Y2TaMoCSi2 (Cm)

Y2TaMoCSi2 was derived from Y2CrMoCSi2 (Cm) by replacing Cr by Ta.

Method
r2SCAN: meta-GGA DFT (our DFT code), gave the structure
PBEsol: plane-wave DFT (our DFT code), relaxed for itself
HSE12+SOC: hybrid DFT (our DFT code), relaxed for itself
PET-OMat-S: machine-learned potential, relaxed for itself

Computing times, on virtual CPUs of a shared AMD EPYC server
Method | k-points | One run
r2SCAN (our DFT code) | 11×11×7 | 2.7 min on 1 CPU
r2SCAN (VASP) | 11×11×7 | not given
PBEsol (our DFT code) | 11×11×7 | 1.8 min on 1 CPU
MN15-L (VASP) | 11×11×7 | not given
r2SCAN+rVV10 (our DFT code) | 11×11×7 | 1.7 min on 1 CPU
HSE06 (our DFT code) | 9×9×6 | 82 s on 6 CPUs
HSE12+SOC (our DFT code) | 9×9×6 | 25 min on 16 CPUs
PET-OMat-S | n/a | under 1 s on 1 CPU
One run is the wall time to compute the 7-atom cell from scratch, at fixed geometry with those k-points, plus any analysis of its bands, orbitals and charges, which differs between methods.

The formation energy's elemental references include diamond-cubic C. HSE12+SOC tends to make a metal's bands too wide and its moments too large, so a GGA is often nearer to measurement. HSE12 is a refit of the screened hybrid HSE06, with more exact exchange. The density of states is a broadened average over interpolated bands, and can be 20% or more from the value at the Fermi level itself.

Properties
Property | r2SCAN | PBEsol | HSE12+SOC | PET-OMat-S
Formation energy (eV/atom) | −0.703 | −0.649 | n/a | −0.650
Volume per atom (Å³) | 18.12 | 17.67 | 17.91 | 18.07
Bulk modulus (GPa) | n/a | n/a | n/a | 137
Density of states at E_F (states/eV per atom) | 0.35 | 0.42 | 0.26 | n/a

It has no band gap in r2SCAN, and the states at the Fermi level are mainly Y d, Mo d and Ta d. It has none in HSE06 or HSE12+SOC either.

Stability
At 0 K, PET-OMat-S finds no imaginary vibration in a supercell of 56 atoms.

Structure
data_Y2TaMoCSi2
_symmetry_space_group_name_H-M 'Cm'
_symmetry_Int_Tables_number 8
_cell_length_a 11.227
_cell_length_b 3.848
_cell_length_c 7.19
_cell_angle_alpha 90
_cell_angle_beta 125.23
_cell_angle_gamma 90
loop_
_atom_site_label
_atom_site_fract_x
_atom_site_fract_y
_atom_site_fract_z
C1 0.5701 0 0.2926
Si1 0.4463 0 0.6367
Si2 0.7066 0 0.9549
Ta1 0.7794 0 0.3763
Y1 0.9988 0 0.0017
Y2 0.1433 0 0.5879
Mo1 0.3642 0 0.2067